Computed properties of Ni6AuAg3Sn2 (P3m1)

This crystal was derived from Ni6AuAg3In2 (P3m1; itself made from NiIn by substitution) by replacing In by Sn.

How was it computed?
r2SCAN: meta-GGA DFT (our DFT code), gave the structure
PBEsol: plane-wave DFT (our DFT code), relaxed for itself
PET-OMat-S: machine-learned potential, relaxed for itself

Computing times, on virtual CPUs of a shared AMD EPYC server
Method | k-points | One run
r2SCAN (our DFT code) | 7×7×3 | 1.7 min on 1 CPU
PBEsol (our DFT code) | 7×7×3 | 45 s on 1 CPU
LAK (VASP) | 7×7×3 | not given
PET-OMat-S | n/a | under 1 s on 1 CPU
One run is the wall time to compute the 12-atom cell from scratch, at fixed geometry with those k-points, plus any analysis of its bands, orbitals and charges, which differs between methods.

The properties listed below are for a state with no moment on Ni. The density of states is a broadened average over interpolated bands, and can be 20% or more from the value at the Fermi level itself.

Where are the atoms?
data_Ni6AuAg3Sn2
_symmetry_space_group_name_H-M 'P3m1'
_symmetry_Int_Tables_number 156
_cell_length_a 4.971
_cell_length_b 4.971
_cell_length_c 8.883
_cell_angle_alpha 90
_cell_angle_beta 90
_cell_angle_gamma 120
loop_
_atom_site_label
_atom_site_fract_x
_atom_site_fract_y
_atom_site_fract_z
Ni1 0.1668 0.3336 0.9987
Ni2 0.1656 0.3312 0.5117
Ag1 0.3333 0.6667 0.2592
Ag2 0 0 0.2582
Ag3 0.6667 0.3333 0.3994
Sn1 0.6667 0.3333 0.0454
Sn2 0 0 0.755
Au1 0.3333 0.6667 0.7518

What does the calculation predict?
Property | r2SCAN | PBEsol | PET-OMat-S
Formation energy (eV/atom) | 0.086 | 0.033 | 0.028
Volume per atom (Å³) | 15.84 | 15.54 | 16.26
Bulk modulus (GPa) | 126 | 135 | 116
Density of states within 0.4 eV of E_F (states/eV per atom) | 0.80 | 0.89 | n/a
Shear modulus (GPa) | 45 | 47 | 38
Debye temperature from elasticity (K) | 287 | 293 | 264

It has no band gap in r2SCAN, and the states at the Fermi level are mainly Ni d.

What is known of its stability?
At 0 K, PBEsol finds no imaginary vibration at the zone centre. In r2SCAN it is unstable against its elements.